Relaxed structures: MgZn3O4

Biaxial strain was applied to MgZn3O4 in the (001) plane. Positive strain is tensile. Indices refer to the conventional cell of the ordered crystal (Cm). On the hexagonal axes of the simpler crystal in which Mg and Zn aren't told apart, (001) is of the type {10-11}. The atoms and the rest of the lattice relaxed, so that the only stress is the imposed one.

MgZn3O4 (Cm), +1.5% biaxial strain in the (001) plane, relaxed in PBE (GPAW):
{"group": "Cm", "cell": {"a": 11.87, "b": 3.342, "c": 5.628, "beta": 116.76}, "sites": [["Mg", "2a", 0.2486, 0, 0.5776], ["O", "2a", 0.1908, 0, 0.8597], ["O", "2a", 0.1908, 0.5, 0.3632], ["O", "2a", 0.4379, 0, 0.7695], ["O", "2a", 0.441, 0.5, 0.273], ["Zn", "2a", 0.0008, 0, 0.6703], ["Zn", "2a", 0.0009, 0.5, 0.1656], ["Zn", "2a", 0.2497, 0.5, 0.0817]]}

MgZn3O4 (Cm), +3% biaxial strain in the (001) plane, relaxed in PBE (GPAW):
{"group": "Cm", "cell": {"a": 11.782, "b": 3.392, "c": 5.577, "beta": 115.12}, "sites": [["Mg", "2a", 0.2509, 0.5, 0.4243], ["O", "2a", 0.0594, 0, 0.7287], ["O", "2a", 0.0621, 0.5, 0.2316], ["O", "2a", 0.3095, 0, 0.6335], ["O", "2a", 0.3097, 0.5, 0.1371], ["Zn", "2a", 0.2502, 0, 0.9209], ["Zn", "2a", 0.4986, 0, 0.8339], ["Zn", "2a", 0.499, 0.5, 0.3294]]}

MgZn3O4 (Cm), +4.5% biaxial strain in the (001) plane, relaxed in PBE (GPAW):
{"group": "Cm", "cell": {"a": 11.696, "b": 3.441, "c": 5.526, "beta": 113.43}, "sites": [["Mg", "2a", 0.2504, 0.5, 0.4262], ["O", "2a", 0.0598, 0, 0.7306], ["O", "2a", 0.062, 0.5, 0.2329], ["O", "2a", 0.31, 0, 0.63], ["O", "2a", 0.3102, 0.5, 0.1338], ["Zn", "2a", 0.25, 0, 0.9233], ["Zn", "2a", 0.4982, 0, 0.8334], ["Zn", "2a", 0.4988, 0.5, 0.3292]]}

MgZn3O4 (Cm), +4.5% biaxial strain in the (001) plane, other dimensions held, relaxed in PBE (GPAW):
{"group": "Cm", "cell": {"a": 12.123, "b": 3.441, "c": 5.738, "beta": 116.13}, "sites": [["Mg", "2a", 0.251, 0.5, 0.4226], ["O", "2a", 0.0593, 0, 0.7278], ["O", "2a", 0.0616, 0.5, 0.2304], ["O", "2a", 0.3095, 0.5, 0.1396], ["O", "2a", 0.3096, 0, 0.6368], ["Zn", "2a", 0.2505, 0, 0.9185], ["Zn", "2a", 0.4988, 0.5, 0.3294], ["Zn", "2a", 0.499, 0, 0.8342]]}
